Relaxed structures from a DFT study of interstitial Ni in Ga2O3 (C2/m)

They can include metastable forms and reference structures, such as a clean host or a free molecule. Learned potentials proposed many of the starting structures, and made any amorphous part.

A periodic cell (Ga64NiO96, charge +1, atomic moments summing to 1 μB), relaxed in r2SCAN:
161
Lattice="0 -12.1589 0 10.8679 0 5.6456 -2.7772 -6.0795 11.2817" pbc="T T T"
O -0.292 -4.543 1.384
O -0.294 -1.507 1.389
Ga 0.566 -9.092 1.515
Ga 0.681 -12.138 1.621
Ga 0.711 -6.055 1.669
Ga 0.708 -3.026 1.661
O 3.866 -10.709 2.204
O 3.556 -7.682 2.203
O 3.551 -4.587 2.212
O 3.573 -1.53 2.196
Ni 2.235 -10.222 2.862
O 1.193 -12.024 3.417
O 0.88 -9.09 3.425
O 1.175 -6.071 3.442
O 1.192 -3.006 3.433
Ga 4.039 -7.616 3.981
Ga 4.04 -4.577 3.982
Ga 4.037 -1.549 3.969
Ga 4.193 -10.667 4.148
O 5.082 -12.229 4.308
O 5.085 -9.097 4.306
O 5.033 -6.098 4.258
O 5.037 -3.059 4.263
Ga 0.83 -13.658 4.593
Ga 6.986 -12.192 4.593
Ga 6.986 -9.112 4.593
Ga 0.771 -7.551 4.628
Ga 6.945 -6.077 4.599
Ga 0.821 -4.536 4.59
Ga 6.95 -3.055 4.602
Ga 0.651 -10.636 4.772
O 2.696 -13.651 5.273
O 8.837 -12.171 5.285
O 2.715 -10.64 5.348
O 8.84 -9.117 5.286
O 2.676 -7.63 5.264
O 8.829 -6.068 5.291
O 2.701 -4.561 5.283
O 8.843 -3.047 5.297
O 0.626 -12.162 6.012
O 6.764 -10.643 5.995
O 0.621 -9.118 6.024
O 6.774 -7.592 5.998
O 0.644 -6.075 6
O 6.77 -4.559 5.995
O 0.651 -3.027 5.984
O 6.783 -1.538 5.997
Ga 2.544 -12.156 6.715
Ga 8.615 -10.645 6.686
Ga 2.54 -9.123 6.709
Ga 8.63 -7.571 6.69
Ga 2.534 -6.078 6.682
Ga 8.662 -4.552 6.69
Ga 2.535 -3.037 6.679
Ga 8.662 -1.529 6.688
O -1.686 -13.691 7.013
O 4.453 -12.152 7.03
O 10.506 -10.653 6.963
O -1.686 -10.644 7.028
O 4.449 -9.122 7.029
O -1.689 -7.595 7.035
O 10.534 -7.536 6.985
O 4.438 -6.08 7.003
O -1.683 -4.559 7.017
O 4.438 -3.032 7.01
Ga -0.679 -15.204 7.297
Ga 5.451 -13.678 7.304
Ga -0.715 -12.171 7.335
Ga 5.455 -10.636 7.334
Ga -0.714 -9.117 7.344
Ga 5.441 -7.594 7.308
Ga -0.691 -6.076 7.311
Ga 5.435 -4.556 7.3
O 2.17 -13.679 7.839
O 8.272 -12.169 7.839
O 8.305 -9.106 7.841
O 2.173 -7.599 7.837
O 2.167 -4.557 7.831
O 2.158 -10.64 7.867
O 8.285 -6.058 7.853
O 8.31 -3.035 7.855
O -0.196 -15.203 9.068
O 5.921 -13.678 9.078
O -0.202 -12.165 9.09
O 5.941 -10.641 9.097
O -0.202 -9.129 9.097
O 5.925 -7.603 9.079
O -0.201 -6.088 9.08
O 5.916 -4.562 9.071
Ga 2.671 -13.678 9.604
Ga 8.728 -12.172 9.611
Ga 2.649 -10.642 9.635
Ga 8.754 -9.093 9.618
Ga 2.668 -7.608 9.606
Ga 8.761 -6.048 9.622
Ga 2.671 -4.563 9.591
Ga 8.796 -3.021 9.624
O 3.656 -15.201 9.894
O 9.8 -13.649 9.89
O 3.653 -12.158 9.91
O 9.693 -10.646 9.932
O 3.655 -9.127 9.907
O 9.74 -7.569 9.935
O 3.656 -6.085 9.886
O 9.786 -4.544 9.91
Ga -0.561 -16.724 10.221
Ga 5.568 -15.203 10.232
Ga -0.569 -13.687 10.225
Ga 5.557 -12.165 10.246
Ga 5.562 -9.121 10.246
Ga -0.567 -7.606 10.238
Ga 5.562 -6.082 10.235
Ga -0.568 -10.649 10.252
O 1.339 -16.721 10.911
O 7.457 -15.195 10.925
O 1.333 -13.686 10.918
O 7.435 -12.17 10.946
O 1.317 -10.653 10.943
O 7.441 -9.12 10.945
O 1.33 -7.616 10.915
O 7.441 -6.074 10.937
O -0.735 -15.204 11.616
O 5.397 -13.681 11.63
O -0.733 -12.181 11.645
O 5.383 -10.647 11.646
O -0.732 -9.12 11.642
O 5.4 -7.611 11.631
O -0.71 -6.071 11.645
O 5.397 -4.562 11.625
Ga 1.25 -15.193 12.233
Ga 7.274 -13.684 12.331
Ga 1.143 -12.182 12.339
Ga 7.266 -10.641 12.339
Ga 1.15 -9.148 12.335
Ga 7.275 -7.601 12.334
Ga 1.22 -6.146 12.269
Ga 7.277 -4.563 12.324
O 3.114 -15.2 12.641
O 3.113 -6.119 12.624
O 3.046 -12.184 12.67
O 3.055 -9.138 12.661
Ga 4.076 -16.742 12.945
Ga 4.045 -10.66 12.948
Ga 4.089 -13.677 12.954
Ga 4.086 -7.639 12.95
O 6.9 -15.207 13.48
O 6.921 -12.167 13.495
O 6.922 -9.121 13.499
O 6.91 -6.08 13.49
O 4.517 -16.733 14.726
O 4.555 -13.672 14.725
O 4.527 -10.648 14.719
O 4.554 -7.629 14.72
Ga 7.386 -15.21 15.244
Ga 7.389 -12.169 15.271
Ga 7.397 -9.13 15.271
Ga 7.397 -6.088 15.259
O 8.395 -16.724 15.545
O 8.389 -13.694 15.548
O 8.396 -10.652 15.56
O 8.394 -7.606 15.567

A periodic cell (Ga64NiO96, charge +3, atomic moments summing to 2.8 μB), relaxed in r2SCAN:
161
Lattice="0 -12.1589 0 10.8679 0 5.6456 -2.7772 -6.0795 11.2817" pbc="T T T"
O -0.277 -10.633 1.309
O -0.301 -7.569 1.373
O -0.295 -4.553 1.381
O -0.302 -1.54 1.374
Ga 0.627 -12.175 1.737
Ga 0.631 -9.091 1.736
Ga 0.705 -6.062 1.681
Ga 0.706 -3.044 1.683
O 3.547 -10.631 2.199
O 3.583 -7.603 2.209
O 3.566 -4.551 2.208
O 3.583 -1.5 2.207
O 1.189 -6.085 3.449
O 1.183 -12.148 3.466
O 1.185 -9.12 3.466
O 1.188 -3.025 3.452
Ga 3.996 -10.632 3.999
Ga 4.042 -7.595 3.995
Ga 4.056 -4.552 3.977
Ga 4.041 -1.509 3.994
O 5.032 -12.135 4.23
O 5.032 -9.13 4.231
O 5.036 -6.079 4.274
O 5.039 -3.025 4.261
Ga 0.81 -13.672 4.612
Ga 0.801 -10.635 4.637
Ga 0.811 -7.597 4.609
Ga 6.949 -6.069 4.587
Ga 0.835 -4.557 4.589
Ga 6.949 -3.038 4.586
Ga 6.902 -12.177 4.702
Ga 6.902 -9.089 4.704
O 2.701 -13.669 5.295
O 8.799 -12.185 5.344
O 2.68 -10.636 5.309
O 8.8 -9.083 5.343
O 2.701 -7.603 5.296
O 8.833 -6.082 5.287
O 2.715 -4.556 5.277
O 8.833 -3.026 5.285
O 0.634 -12.172 6.022
O 0.634 -9.104 6.019
O 6.759 -7.582 6.007
O 0.647 -6.067 6.01
O 6.773 -4.556 5.99
O 0.648 -3.045 6.014
O 6.759 -1.529 6.006
O 6.748 -10.636 6.059
Ga 2.574 -6.103 6.638
Ga 2.572 -3.015 6.639
Ga 2.511 -12.158 6.715
Ga 8.645 -10.634 6.725
Ga 2.511 -9.119 6.715
Ga 8.652 -7.582 6.713
Ga 8.657 -4.553 6.681
Ga 8.651 -1.528 6.714
O 4.417 -12.155 7.013
O -1.697 -10.638 7.046
O 4.416 -9.119 7.014
O 4.45 -6.085 7.043
O -1.722 -4.559 7.032
O 4.453 -3.035 7.024
O -1.721 -13.674 7.063
O -1.72 -7.601 7.062
Ga -0.744 -15.187 7.24
Ga -0.741 -6.09 7.238
Ga 5.423 -13.663 7.302
Ga -0.701 -12.155 7.324
Ga 5.401 -10.638 7.345
Ga -0.7 -9.12 7.322
Ga 5.426 -7.614 7.304
Ga 5.441 -4.559 7.308
O 2.267 -4.56 7.778
O 2.166 -13.713 7.863
O 8.33 -12.158 7.873
O 2.142 -10.639 7.866
O 8.329 -9.111 7.872
O 2.154 -7.563 7.862
O 8.295 -6.064 7.852
O 8.294 -3.044 7.853
O -0.195 -15.351 9.073
O 5.939 -13.635 9.059
O -0.21 -12.188 9.097
O 5.906 -10.636 9.101
O -0.212 -9.089 9.095
O 5.952 -7.645 9.059
O -0.197 -5.924 9.073
Ga 1.151 -4.56 9.124
O 5.958 -4.557 9.075
Ga 2.662 -13.705 9.625
Ga 2.646 -10.641 9.628
Ga 2.66 -7.574 9.621
Ga 8.806 -6.07 9.608
Ga 8.804 -3.039 9.61
Ga 8.769 -12.153 9.652
Ga 8.766 -9.113 9.652
O 3.7 -15.219 9.93
O 9.774 -13.673 9.939
O 3.632 -12.171 9.912
O 9.776 -10.633 9.92
O 3.632 -9.108 9.901
O 9.775 -7.595 9.938
O 3.709 -6.068 9.926
O 9.791 -4.554 9.936
Ga 5.647 -15.149 10.169
Ga -0.56 -10.638 10.243
Ga 5.655 -6.128 10.161
Ga -0.591 -13.658 10.28
Ga 5.544 -12.142 10.252
Ga 5.542 -9.132 10.258
Ga -0.591 -7.617 10.275
Ga -1.047 -16.714 10.505
O 7.46 -15.203 10.93
O 1.305 -13.757 10.93
O 1.311 -10.636 10.936
O 1.302 -7.514 10.926
O 7.463 -6.07 10.929
Ni 3.34 -4.57 10.915
O 1.378 -16.718 10.955
O 7.435 -12.155 10.954
O 7.437 -9.12 10.958
O 5.379 -13.671 11.615
O -0.733 -12.174 11.649
O -0.734 -9.093 11.649
O 5.379 -7.602 11.615
O 5.322 -4.554 11.607
O -0.804 -15.205 11.652
O 5.369 -10.635 11.651
O -0.806 -6.062 11.654
Ga 7.244 -13.655 12.33
Ga 1.15 -12.146 12.34
Ga 1.15 -9.118 12.337
Ga 7.245 -7.62 12.332
Ga 7.277 -4.558 12.287
Ga 1.125 -15.184 12.375
Ga 7.255 -10.637 12.357
Ga 1.117 -6.079 12.372
O 3.131 -15.312 12.591
O 3.051 -9.081 12.645
O 3.132 -5.939 12.585
O 3.05 -12.176 12.654
Ga 4.065 -13.688 12.938
Ga 4.027 -10.627 12.945
Ga 4.063 -7.565 12.937
Ga 4.289 -16.7 13.191
O 6.793 -15.207 13.44
O 6.797 -6.069 13.439
O 6.896 -12.161 13.514
O 6.898 -9.114 13.515
O 4.505 -13.712 14.72
O 4.511 -10.632 14.71
O 4.505 -7.552 14.718
O 4.643 -16.712 14.909
Ga 7.222 -15.141 15.221
Ga 7.221 -6.131 15.221
Ga 7.407 -12.159 15.279
Ga 7.409 -9.115 15.28
O 8.164 -16.715 15.441
O 8.388 -13.726 15.511
O 8.388 -7.546 15.513
O 8.408 -10.638 15.566

A periodic cell (Ga32NiO48), relaxed in r2SCAN:
81
Lattice="7.5168 1.5199 -5.6385 -6.1282 7.5993 -0.0024 4.7396 7.5993 5.6432" pbc="T T T"
O 3.435 6.075 -5.281
Ga 5.317 3.019 -4.612
Ga 5.309 6.081 -4.6
O 7.209 3.011 -4.276
O 1.099 7.595 -4.267
Ga 2.089 6.074 -3.987
Ga 2.121 9.113 -3.982
O 4.953 1.508 -3.454
O 4.977 4.549 -3.46
O 4.937 7.565 -3.43
O 4.697 10.332 -3.283
O 2.606 3.034 -2.241
O 2.571 6.063 -2.216
O 8.615 7.618 -2.18
O 2.445 9.108 -2.184
O 2.435 12.157 -2.202
Ga 5.457 4.596 -1.709
Ga -0.735 6.06 -1.672
Ga 5.431 7.639 -1.669
Ga -0.659 9.084 -1.715
Ga 5.436 10.671 -1.616
Ga 5.449 13.664 -1.619
O 0.273 4.548 -1.43
O 0.282 7.559 -1.364
O 6.408 6.111 -1.343
O 6.427 9.148 -1.328
O 0.238 10.641 -1.32
O 6.506 12.164 -1.342
Ga 2.176 1.515 -1.083
Ga 2.174 4.549 -1.081
Ga 2.192 7.58 -1.054
Ga 8.318 6.102 -1.024
Ga 8.327 9.122 -1.021
Ga 2.168 10.627 -1.021
O 4.112 4.604 -0.384
O 4.09 7.61 -0.364
O -2.005 9.074 -0.387
O 10.22 9.093 -0.356
O -2.038 6.082 -0.342
O 4.068 10.649 -0.332
O 4.084 13.681 -0.331
O 1.925 3.032 0.191
O 2.012 6.086 0.317
O -4.101 7.593 0.319
O 2.037 9.107 0.346
O 2.033 12.178 0.349
O 8.151 7.597 0.373
O 8.184 10.633 0.358
Ga -1.9 10.637 0.702
Ga 3.895 6.122 1.038
Ga -2.218 7.562 1.049
Ga 3.924 9.137 1.033
Ga 3.918 12.161 1.046
Ga 3.926 15.19 1.038
O -0.307 4.591 1.355
O 5.804 6.064 1.415
O -0.306 7.62 1.413
O 5.824 9.125 1.381
O -0.161 10.641 1.404
O 5.829 12.153 1.365
Ga 0.635 3.042 1.57
Ga 6.838 10.638 1.646
Ga 0.721 6.089 1.67
Ga 6.809 7.597 1.665
Ga 0.777 9.086 1.702
Ga 0.767 12.199 1.699
O 3.533 7.64 2.185
O 3.526 10.645 2.195
O 3.544 13.679 2.2
O 3.313 4.869 2.356
Ni -3.234 10.642 2.396
O 1.187 15.195 3.426
O 1.232 9.111 3.466
O 1.236 12.179 3.461
Ga 4.013 7.563 3.953
Ga 4.032 10.615 3.955
O 5.012 9.086 4.218
O -1.077 13.674 4.275
Ga 0.869 10.643 4.604
Ga 0.814 13.685 4.605
O 2.731 10.632 5.295

A periodic cell (Ga64NiO96, charge +1, atomic moments summing to 1 μB), relaxed in r2SCAN:
161
Lattice="0 -12.1589 0 10.8679 0 5.6456 -2.7772 -6.0795 11.2817" pbc="T T T"
O -0.295 -10.636 1.377
O -0.302 -7.594 1.392
O -0.299 -4.551 1.399
O -0.298 -1.508 1.378
Ga 0.709 -12.152 1.647
Ga 0.685 -9.114 1.679
Ga 0.684 -6.073 1.694
Ga 0.689 -3.026 1.678
O 3.56 -10.633 2.191
O 3.553 -7.597 2.214
O 3.557 -4.551 2.203
O 3.56 -1.513 2.187
O 1.199 -12.155 3.416
O 1.187 -9.119 3.445
O 1.185 -3.036 3.447
O 1.191 -6.077 3.452
Ga 4.076 -10.628 3.943
Ga 4.076 -1.524 3.935
Ga 4.036 -7.595 3.986
Ga 4.047 -4.564 3.973
O 5.043 -12.155 4.26
O 5.043 -9.108 4.269
O 5.038 -6.081 4.268
O 5.045 -3.045 4.251
Ga 0.816 -13.672 4.574
Ga 6.959 -12.157 4.594
Ga 0.811 -10.64 4.569
Ga 6.952 -9.115 4.599
Ga 0.822 -7.598 4.601
Ga 6.949 -6.077 4.606
Ga 0.824 -4.558 4.602
Ga 6.95 -3.04 4.599
O 2.74 -13.678 5.26
O 8.844 -12.153 5.286
O 2.733 -10.633 5.266
O 8.829 -9.114 5.299
O 2.704 -7.606 5.298
O 8.826 -6.078 5.305
O 2.713 -4.56 5.285
O 8.825 -3.029 5.299
O 0.642 -12.155 5.94
O 6.791 -10.629 5.987
O 0.663 -9.143 6.01
O 6.766 -7.602 6.002
O 0.658 -6.078 6.001
O 6.782 -4.564 5.995
O 0.68 -3.003 6.019
O 6.784 -1.518 5.988
Ga 2.715 -12.155 6.497
Ga 8.669 -10.632 6.684
Ga 2.534 -9.127 6.689
Ga 8.655 -7.594 6.697
Ga 2.536 -6.093 6.693
Ga 8.663 -4.556 6.693
Ga 2.583 -3.082 6.658
Ga 8.662 -1.516 6.685
O 4.531 -12.146 6.999
O 4.43 -9.141 7.037
O -1.677 -7.583 7.023
O 4.437 -6.087 7.021
O -1.673 -4.544 7.025
O 4.48 -3.06 6.999
Ga -0.838 -12.136 7.138
Ga -0.678 -15.189 7.306
Ga 5.473 -13.699 7.314
Ga 5.5 -10.62 7.322
Ga -0.679 -9.094 7.314
Ga 5.432 -7.607 7.306
Ga -0.681 -6.064 7.305
Ga 5.465 -4.582 7.309
O 8.288 -12.153 7.834
O 2.166 -7.625 7.848
O 2.179 -4.56 7.845
O 2.463 -13.691 7.858
O 2.191 -10.743 7.866
O 8.302 -9.118 7.853
O 8.307 -6.074 7.859
O 8.303 -3.034 7.853
Ni 1.152 -12.482 8.41
O -0.204 -15.132 9.084
O 5.921 -13.686 9.09
O -0.505 -12.095 9.081
O 5.951 -10.627 9.093
O -0.212 -9.116 9.086
O 5.916 -7.599 9.075
O -0.193 -6.057 9.075
O 5.94 -4.573 9.079
Ga 8.772 -12.158 9.597
Ga 8.773 -9.115 9.628
Ga 2.652 -7.604 9.622
Ga 8.788 -6.079 9.63
Ga 2.648 -4.576 9.617
Ga 8.781 -3.041 9.624
Ga 2.685 -10.648 9.675
Ga 2.781 -13.697 9.758
O 3.687 -15.25 9.944
O 9.776 -13.672 9.904
O 9.772 -10.641 9.903
O 3.655 -9.121 9.899
O 9.784 -7.603 9.922
O 3.649 -6.089 9.9
O 9.787 -4.555 9.927
O 3.718 -12.141 9.968
Ga -0.567 -16.699 10.229
Ga 5.591 -15.22 10.241
Ga 5.61 -12.151 10.247
Ga 5.567 -9.107 10.241
Ga -0.567 -7.576 10.232
Ga 5.563 -6.083 10.237
Ga -0.657 -13.689 10.323
Ga -0.641 -10.575 10.302
O 1.314 -16.7 10.922
O 7.45 -15.203 10.935
O 1.31 -13.672 10.94
O 7.465 -12.154 10.939
O 1.293 -10.647 10.924
O 7.441 -9.101 10.937
O 1.316 -7.598 10.923
O 7.454 -6.077 10.937
O -0.752 -15.192 11.649
O 5.385 -13.681 11.645
O 5.39 -10.628 11.645
O 5.387 -7.593 11.632
O -0.734 -6.064 11.622
O 5.401 -4.57 11.637
O -0.762 -12.153 11.654
O -0.75 -9.099 11.651
Ga 1.146 -15.192 12.337
Ga 7.242 -13.689 12.338
Ga 1.138 -12.155 12.344
Ga 7.243 -10.608 12.338
Ga 1.148 -9.112 12.326
Ga 7.277 -7.585 12.332
Ga 1.15 -6.073 12.315
Ga 7.282 -4.562 12.335
O 9.145 -13.706 12.631
O 9.146 -10.573 12.627
O 3.055 -9.115 12.647
O 3.057 -15.187 12.661
O 3.049 -12.156 12.665
O 3.056 -6.071 12.652
Ga 4.062 -16.711 12.938
Ga 4.056 -7.592 12.941
Ga 4.058 -13.67 12.966
Ga 4.052 -10.634 12.952
O 6.896 -15.205 13.49
O 6.935 -12.148 13.49
O 6.894 -9.093 13.492
O 6.921 -6.072 13.494
O 4.527 -16.713 14.716
O 4.543 -13.673 14.73
O 4.536 -10.64 14.721
O 4.526 -7.598 14.716
Ga 7.362 -15.202 15.26
Ga 7.374 -12.141 15.272
Ga 7.362 -9.085 15.262
Ga 7.402 -6.065 15.263
O 8.399 -16.699 15.545
O 8.341 -13.679 15.576
O 8.336 -10.604 15.589
O 8.397 -7.586 15.55

A periodic cell (Ga64NiO96, charge +1, atomic moments summing to 1 μB), relaxed in r2SCAN:
161
Lattice="0 -12.1589 0 10.8679 0 5.6456 -2.7772 -6.0795 11.2817" pbc="T T T"
O -0.327 -10.666 1.368
O -0.321 -4.543 1.374
O -0.304 -1.523 1.388
Ga 0.607 -9.127 1.575
Ga 0.621 -6.08 1.586
Ga 0.695 -12.168 1.668
Ga 0.696 -3.037 1.668
O 3.56 -10.606 2.2
O 3.905 -7.586 2.203
O 3.563 -4.583 2.202
O 3.54 -1.517 2.215
Ni 2.206 -7.643 2.849
O 1.17 -12.147 3.44
O 1.007 -9.068 3.43
O 1.044 -6.151 3.43
O 1.173 -3.059 3.44
Ga 4.026 -10.647 3.976
Ga 4.027 -4.547 3.977
Ga 4.027 -1.518 3.984
Ga 4.183 -7.596 4.167
O 5.023 -12.159 4.266
O 5.066 -9.165 4.31
O 5.068 -6.028 4.312
O 5.023 -3.036 4.269
Ga 0.812 -13.682 4.595
Ga 6.936 -12.167 4.603
Ga 0.789 -10.656 4.616
Ga 6.97 -9.138 4.596
Ga 6.972 -6.059 4.597
Ga 0.795 -4.552 4.613
Ga 6.936 -3.031 4.602
Ga 0.625 -7.601 4.797
O 2.691 -13.679 5.289
O 8.82 -12.168 5.301
O 2.673 -10.607 5.269
O 8.825 -9.126 5.289
O 8.825 -6.074 5.289
O 2.676 -4.592 5.271
O 8.822 -3.034 5.301
O 2.7 -7.599 5.358
O 0.637 -12.155 5.996
O 6.769 -10.65 6
O 0.607 -9.123 6.028
O 6.748 -7.599 5.997
O 0.607 -6.074 6.027
O 6.771 -4.548 6
O 0.638 -3.044 5.995
O 6.763 -1.52 6
Ga 2.522 -12.158 6.686
Ga 8.633 -10.657 6.694
Ga 2.529 -9.116 6.718
Ga 8.603 -7.6 6.689
Ga 2.53 -6.084 6.719
Ga 8.639 -4.546 6.694
Ga 2.522 -3.04 6.687
Ga 8.65 -1.522 6.7
O -1.69 -13.676 7.022
O 4.427 -12.152 7.009
O -1.697 -10.646 7.027
O 4.438 -9.112 7.034
O -1.695 -7.597 7.027
O 10.495 -7.598 6.964
O 4.439 -6.083 7.035
O -1.696 -4.548 7.026
O 4.427 -3.043 7.01
Ga -0.693 -15.191 7.308
Ga 5.425 -13.676 7.304
Ga -0.695 -12.16 7.31
Ga 5.437 -10.637 7.309
Ga 5.443 -7.597 7.342
Ga 5.438 -4.556 7.309
Ga -0.731 -9.125 7.352
Ga -0.731 -6.069 7.352
O 2.154 -13.679 7.836
O 2.158 -10.639 7.842
O 8.278 -9.13 7.844
O 8.275 -6.071 7.844
O 2.158 -4.561 7.843
O 8.287 -12.167 7.86
O 2.142 -7.6 7.876
O 8.291 -3.037 7.861
O -0.21 -15.202 9.081
O 5.906 -13.679 9.075
O -0.21 -12.155 9.082
O 5.914 -10.635 9.082
O -0.215 -9.118 9.101
O 5.931 -7.599 9.103
O -0.215 -6.08 9.101
O 5.914 -4.562 9.082
Ga 2.663 -13.682 9.594
Ga 8.769 -12.168 9.629
Ga 2.659 -10.637 9.608
Ga 8.729 -9.141 9.617
Ga 2.635 -7.602 9.643
Ga 8.724 -6.061 9.618
Ga 2.658 -4.568 9.61
Ga 8.774 -3.039 9.63
O 3.647 -15.204 9.891
O 9.779 -13.682 9.914
O 3.647 -12.159 9.887
O 9.763 -10.639 9.912
O 3.643 -9.117 9.911
O 9.68 -7.599 9.932
O 3.643 -6.086 9.912
O 9.769 -4.569 9.909
Ga -0.579 -16.719 10.24
Ga 5.557 -15.197 10.239
Ga -0.568 -13.679 10.227
Ga 5.556 -12.16 10.239
Ga -0.581 -10.638 10.239
Ga 5.549 -9.121 10.251
Ga -0.582 -7.6 10.256
Ga 5.548 -6.077 10.252
O 1.318 -16.727 10.919
O 7.443 -15.199 10.935
O 1.329 -13.681 10.913
O 7.441 -12.16 10.936
O 1.319 -10.631 10.917
O 7.429 -9.124 10.948
O 1.302 -7.6 10.95
O 7.428 -6.074 10.949
O -0.733 -15.192 11.645
O 5.389 -13.679 11.629
O -0.729 -12.165 11.647
O 5.391 -10.635 11.635
O -0.747 -9.129 11.647
O -0.747 -6.071 11.648
O 5.389 -4.562 11.636
O 5.373 -7.599 11.65
Ga 1.221 -15.235 12.254
Ga 7.266 -13.678 12.329
Ga 1.218 -12.112 12.258
Ga 7.264 -10.641 12.336
Ga 1.137 -9.114 12.34
Ga 7.257 -7.599 12.341
Ga 1.136 -6.08 12.34
Ga 7.264 -4.555 12.336
O 3.101 -15.219 12.626
O 3.103 -12.133 12.619
O 3.043 -9.119 12.668
O 3.042 -6.076 12.669
Ga 4.056 -13.675 12.941
Ga 4.078 -16.737 12.955
Ga 4.078 -10.617 12.955
Ga 4.038 -7.597 12.955
O 6.9 -15.194 13.491
O 6.9 -12.162 13.492
O 6.913 -9.121 13.501
O 6.912 -6.076 13.501
O 4.542 -16.734 14.725
O 4.496 -13.677 14.723
O 4.542 -10.622 14.725
O 4.519 -7.598 14.725
Ga 7.383 -15.199 15.259
Ga 7.383 -12.165 15.259
Ga 7.378 -9.122 15.277
Ga 7.377 -6.082 15.277
O 8.382 -16.717 15.563
O 8.39 -13.681 15.552
O 8.38 -10.645 15.564
O 8.381 -7.601 15.564

A periodic cell (Ga32NiO48, charge +1, atomic moments summing to 1 μB), relaxed in r2SCAN:
81
Lattice="7.5168 1.5199 -5.6385 -6.1282 7.5993 -0.0024 4.7396 7.5993 5.6432" pbc="T T T"
O 3.419 6.127 -5.292
Ga 5.246 3.067 -4.614
Ga 5.283 6.118 -4.603
O 7.138 3.078 -4.343
O 1.026 7.539 -4.344
Ga 1.907 9.104 -4.165
Ga 8.181 4.557 -4.015
Ga 2.081 6.068 -3.995
O 4.941 1.52 -3.474
O 4.887 4.604 -3.462
O 4.905 7.73 -3.43
Ni 3.742 9.896 -2.838
O 2.58 3.044 -2.207
O 2.532 6.084 -2.219
O 8.731 7.572 -2.219
O 2.222 9.08 -2.244
O 2.587 12.045 -2.248
Ga 5.374 4.595 -1.699
Ga -0.723 6.051 -1.699
Ga 5.44 7.619 -1.659
Ga -0.709 9.114 -1.711
Ga 5.58 10.674 -1.513
O 0.281 4.544 -1.376
O 6.43 6.083 -1.434
O 0.235 7.575 -1.366
O 0.213 10.673 -1.398
O 6.478 9.1 -1.333
O 6.459 12.24 -1.335
Ga 2.197 1.526 -1.07
Ga 2.186 4.558 -1.064
Ga 8.335 6.061 -1.076
Ga 8.371 9.107 -1.065
Ga 2.139 7.561 -1.028
Ga 2.062 10.656 -0.95
O 4.071 4.591 -0.373
O -2.039 6.081 -0.363
O 4.061 7.628 -0.397
O -2.034 9.127 -0.376
O 10.217 9.123 -0.377
O 4.069 13.652 -0.387
O 4.087 10.643 -0.345
O 2.03 6.068 0.33
O -4.114 7.614 0.307
O 8.153 7.589 0.33
O 2.009 9.132 0.336
O 8.139 10.652 0.341
O 2.012 12.178 0.325
O 2.042 3.029 0.358
Ga -2.092 7.603 0.914
Ga 3.916 6.1 1.024
Ga 3.908 9.133 1.031
Ga -2.166 10.7 0.985
Ga 3.912 12.155 1.036
Ga 3.867 15.178 1.02
O 5.82 6.112 1.339
O -0.262 10.683 1.324
O -0.328 4.572 1.395
O -0.241 7.584 1.357
O 5.816 9.133 1.371
O 5.817 12.149 1.376
Ga 6.828 7.62 1.646
Ga 0.727 6.061 1.656
Ga 0.682 9.143 1.668
Ga 6.825 10.641 1.673
Ga 0.697 12.205 1.661
O 3.566 4.575 2.181
O 3.522 7.614 2.166
O -2.251 9.181 2.203
O 3.521 10.643 2.194
O 3.523 13.662 2.183
O 1.155 9.137 3.435
O 1.189 12.193 3.422
O 1.194 15.213 3.41
Ga 4.014 7.617 3.93
Ga 4.012 10.635 3.962
Ga -2.111 12.193 3.954
O 5.027 9.124 4.236
O -1.104 13.71 4.226
Ga 0.841 10.678 4.585
Ga 0.802 13.7 4.566
O 2.685 10.665 5.275

A periodic cell (Ga32NiO48, charge +2, atomic moments summing to 2 μB), relaxed in r2SCAN:
81
Lattice="7.5168 1.5199 -5.6385 -6.1282 7.5993 -0.0024 4.7396 7.5993 5.6432" pbc="T T T"
O 3.392 6.112 -5.245
Ga 5.344 3.072 -4.572
Ga 5.285 6.124 -4.534
O 7.218 3.077 -4.244
O 1.055 7.614 -4.233
Ga 2.028 6.081 -3.958
Ga 2.062 9.138 -3.973
Ga 8.181 4.615 -3.934
O 4.908 1.562 -3.429
O 4.911 4.575 -3.409
O 4.96 7.674 -3.433
O 2.538 6.077 -2.191
O 8.695 7.609 -2.168
O 2.572 9.131 -2.226
O 2.551 12.219 -2.18
O 2.67 3.079 -2.004
Ga 5.373 7.684 -1.654
Ga -0.699 9.166 -1.658
Ga 5.423 4.601 -1.63
Ga -0.716 6.106 -1.623
Ga 5.31 13.646 -1.643
O 0.282 4.573 -1.386
O 6.383 6.156 -1.375
O 6.43 9.205 -1.353
O 6.413 12.148 -1.364
O 0.272 7.63 -1.316
O 0.3 10.678 -1.324
Ga 2.204 7.617 -1.087
Ga 2.276 10.673 -1.105
Ga 2.162 1.519 -0.979
Ga 8.275 6.087 -0.994
Ga 8.382 9.069 -0.981
Ga 2.159 4.625 -0.944
O -2.049 9.127 -0.365
O 4.09 4.607 -0.305
O -2.069 6.103 -0.337
O 4.093 7.639 -0.318
O 10.208 9.183 -0.339
O 4.043 13.679 -0.288
O 4.026 10.7 -0.182
Ni 5.928 10.692 -0.137
O 2.096 9.127 0.24
O -4.152 7.606 0.336
O 1.973 3.076 0.384
O 1.995 6.134 0.393
O 8.143 7.631 0.391
O 8.084 10.675 0.373
O 1.929 12.191 0.392
Ga -2.267 7.615 0.965
Ga -2.284 10.681 0.975
Ga 3.888 6.12 1.078
Ga 3.909 9.155 1.082
Ga 3.766 12.153 1.14
Ga 3.903 15.203 1.089
O -0.323 4.621 1.38
O 5.785 6.134 1.415
O 5.873 9.248 1.398
O 5.834 12.077 1.41
O -0.302 7.75 1.533
O -0.326 10.559 1.53
Ga 0.956 9.175 1.567
Ga 0.661 6.14 1.712
Ga 6.804 7.638 1.686
Ga 0.607 12.188 1.701
Ga 7.037 10.683 1.936
O -2.606 9.143 2.13
O 3.562 4.563 2.207
O 3.492 7.658 2.231
O 3.385 10.608 2.304
O 3.541 13.693 2.251
Ga -1.06 9.152 3.056
O 0.943 9.157 3.442
O 1.146 12.203 3.458
O 1.124 15.236 3.451
Ga 4.041 7.598 3.992
Ga 4.021 10.653 4.024
O 5.025 9.135 4.255
O -1.16 13.644 4.28
Ga 0.753 13.712 4.595
Ga 0.849 10.759 4.666
O 2.676 10.649 5.325
